Relaxed structures: CaCd2PSb

In CaCd2PSb, every Cd atom was replaced by Zn or Pb. Each began in the structure of CaCd2PSb, and the atoms and the lattice relaxed within its symmetry.

CaPb2PSb (P3m1), held on the lattice of CaCd2PSb, relaxed in PBEsol (VASP):
{"group": "P3m1", "cell": {"a": 4.445, "c": 7.231}, "sites": [["Ca", "1c", "2/3", "1/3", 0.9681], ["P", "1a", 0, 0, 0.813], ["Pb", "1a", 0, 0, 0.3813], ["Pb", "1b", "1/3", "2/3", 0.6616], ["Sb", "1b", "1/3", "2/3", 0.1761]]}
